Computed properties of Zn3AlGaO6 (R3m)

Zn3AlGaO6 was built from Zn3InGaO6 (R3m; itself made from Zn3In2O6 by substitution) by replacing In by Al.

Method
The geometry is from PBE (VASP, 520 eV cutoff) under symmetry constraints. Values from the machine-learned potential SevenNet-l3i5+D3(BJ) follow a separate relaxation.

Computing times, on virtual CPUs of a shared server
Method | k-points | One run
PBE (VASP) | 9×9×9 | 3.5 min on 2 CPUs
SevenNet-l3i5+D3(BJ) | n/a | under 1 s on 1 CPU
One run is the wall time to compute the 11-atom cell from scratch, at fixed geometry with those k-points, plus any analysis of its bands, orbitals and charges, which differs between methods.

Properties
Property | PBE | SevenNet-l3i5+D3(BJ)
Band gap (eV) | 1.20 | n/a
Formation energy (eV/atom) | −1.856 | −1.904
Volume per atom (Å³) | 11.20 | 11.00
Bulk modulus (GPa) | n/a | 165
Harmonic-mean electron mass (m_e) | 0.240 | n/a
Harmonic-mean hole mass (m_e) | 1.13 | n/a

In PBE the gap is direct; the valence edge is mainly O p and Zn d.

Stability
At 0 K, SevenNet-l3i5+D3(BJ) finds no imaginary vibration in a supercell of 44 atoms.

Structure
The crystal is trigonal (R3m). Its primitive cell in extended XYZ format, in Å:
11
Lattice="1.595 2.7625 0 -1.595 2.7625 0 0 -1.8417 13.9764" pbc="T T T"
O 0 3.683 10.198
O 0 0 3.619
O 0 0 8.274
O 0 3.683 6.347
O 0 0 12.922
O 0 3.683 0.9
Zn 0 0 10.924
Zn 0 3.683 2.895
Zn 0 0 5.614
Ga 0 3.683 13.897
Al 0 3.683 8.27

Al has 5 O at 1.84 to 1.93 Å; Zn has 4 O at 1.98 to 2.00 Å; Ga has 6 O at 2.08 to 2.09 Å.